Relaxed structures: Sn3Ge2SiN8

In Sn3Ge2SiN8, every Sn atom was replaced by Zr or Hf. Each began in the structure of Sn3Ge2SiN8, and the atoms and the lattice relaxed within its symmetry.

Sn3Ge2SiN8 (Pm), relaxed in AM05 (SIESTA):
{"group": "Pm", "cell": {"a": 8.398, "b": 3.231, "c": 8.428, "beta": 119.58}, "sites": [["Ge", "1a", 0.3982, 0, 0.1697], ["Ge", "1b", 0.2497, 0.5, 0.4132], ["N", "1a", 0.2848, 0, 0.3158], ["N", "1a", 0.6487, 0, 0.3341], ["N", "1a", 0.741, 0, 0.9851], ["N", "1a", 0.9782, 0, 0.6902], ["N", "1b", 0.0081, 0.5, 0.3732], ["N", "1b", 0.3383, 0.5, 0.6639], ["N", "1b", 0.3402, 0.5, 0.0304], ["N", "1b", 0.6737, 0.5, 0.6202], ["Si", "1a", 0.7385, 0, 0.5696], ["Sn", "1a", 0.8445, 0, 0.2596], ["Sn", "1b", 0.1429, 0.5, 0.7442], ["Sn", "1b", 0.6132, 0.5, 0.831]]}

Zr3Ge2SiN8 (Pm), unstable to distortion according to a learned potential, relaxed in PBEsol (VASP):
{"group": "Pm", "cell": {"a": 8.305, "b": 3.22, "c": 8.321, "beta": 116.31}, "sites": [["Ge", "1a", 0.226, 0, 0.3948], ["Ge", "1b", 0.8434, 0.5, 0.2439], ["N", "1a", 0.3006, 0, 0.6389], ["N", "1a", 0.337, 0, 0.9771], ["N", "1a", 0.693, 0, 0.6971], ["N", "1a", 0.9734, 0, 0.2832], ["N", "1b", 0.0574, 0.5, 0.7191], ["N", "1b", 0.296, 0.5, 0.3196], ["N", "1b", 0.6528, 0.5, 0.0146], ["N", "1b", 0.6874, 0.5, 0.3457], ["Si", "1a", 0.1699, 0, 0.7518], ["Zr", "1a", 0.5586, 0, 0.8502], ["Zr", "1b", 0.4261, 0.5, 0.1481], ["Zr", "1b", 0.7784, 0.5, 0.6158]]}

Zr3Ge2SiN8 (Pm), unstable to distortion according to a learned potential, relaxed in AM05 (SIESTA):
{"group": "Pm", "cell": {"a": 8.342, "b": 3.237, "c": 8.35, "beta": 116.4}, "sites": [["Ge", "1a", 0.2278, 0, 0.3954], ["Ge", "1b", 0.8437, 0.5, 0.245], ["N", "1a", 0.3026, 0, 0.6409], ["N", "1a", 0.3361, 0, 0.9774], ["N", "1a", 0.6939, 0, 0.6985], ["N", "1a", 0.974, 0, 0.2802], ["N", "1b", 0.0552, 0.5, 0.7172], ["N", "1b", 0.2996, 0.5, 0.3201], ["N", "1b", 0.6495, 0.5, 0.0145], ["N", "1b", 0.6862, 0.5, 0.3464], ["Si", "1a", 0.169, 0, 0.7513], ["Zr", "1a", 0.5593, 0, 0.8507], ["Zr", "1b", 0.426, 0.5, 0.1463], ["Zr", "1b", 0.7773, 0.5, 0.6161]]}

Hf3Ge2SiN8 (Pm), unstable to distortion according to a learned potential, relaxed in r2SCAN (VASP):
{"group": "Pm", "cell": {"a": 8.224, "b": 3.22, "c": 8.287, "beta": 116.3}, "sites": [["Ge", "1a", 0.3925, 0, 0.2233], ["Ge", "1b", 0.2413, 0.5, 0.8405], ["Hf", "1a", 0.8474, 0, 0.5592], ["Hf", "1b", 0.1502, 0.5, 0.4259], ["Hf", "1b", 0.6184, 0.5, 0.7819], ["N", "1a", 0.2817, 0, 0.971], ["N", "1a", 0.6396, 0, 0.3009], ["N", "1a", 0.6975, 0, 0.6961], ["N", "1a", 0.9817, 0, 0.3386], ["N", "1b", 0.0092, 0.5, 0.6517], ["N", "1b", 0.3169, 0.5, 0.2937], ["N", "1b", 0.347, 0.5, 0.6869], ["N", "1b", 0.7214, 0.5, 0.0583], ["Si", "1a", 0.7553, 0, 0.1719]]}

Hf3Ge2SiN8 (Pm), unstable to distortion according to a learned potential, relaxed in PBEsol (VASP):
{"group": "Pm", "cell": {"a": 8.21, "b": 3.212, "c": 8.265, "beta": 116.04}, "sites": [["Ge", "1a", 0.3918, 0, 0.2258], ["Ge", "1b", 0.2426, 0.5, 0.8427], ["Hf", "1a", 0.8491, 0, 0.5566], ["Hf", "1b", 0.1485, 0.5, 0.429], ["Hf", "1b", 0.6187, 0.5, 0.7798], ["N", "1a", 0.2803, 0, 0.973], ["N", "1a", 0.6387, 0, 0.3009], ["N", "1a", 0.6995, 0, 0.6947], ["N", "1a", 0.9798, 0, 0.3385], ["N", "1b", 0.0124, 0.5, 0.6492], ["N", "1b", 0.3161, 0.5, 0.2965], ["N", "1b", 0.3484, 0.5, 0.688], ["N", "1b", 0.7206, 0.5, 0.0558], ["Si", "1a", 0.7535, 0, 0.1694]]}

Hf3Ge2SiN8 (Pm), unstable to distortion according to a learned potential, relaxed in AM05 (SIESTA):
{"group": "Pm", "cell": {"a": 8.246, "b": 3.228, "c": 8.305, "beta": 116.17}, "sites": [["Ge", "1a", 0.393, 0, 0.2275], ["Ge", "1b", 0.2436, 0.5, 0.843], ["Hf", "1a", 0.8492, 0, 0.558], ["Hf", "1b", 0.1472, 0.5, 0.4282], ["Hf", "1b", 0.6183, 0.5, 0.7785], ["N", "1a", 0.2779, 0, 0.9736], ["N", "1a", 0.6413, 0, 0.3029], ["N", "1a", 0.6998, 0, 0.6954], ["N", "1a", 0.9807, 0, 0.3373], ["N", "1b", 0.0115, 0.5, 0.6471], ["N", "1b", 0.3172, 0.5, 0.2997], ["N", "1b", 0.3483, 0.5, 0.6865], ["N", "1b", 0.7187, 0.5, 0.0536], ["Si", "1a", 0.7534, 0, 0.1688]]}
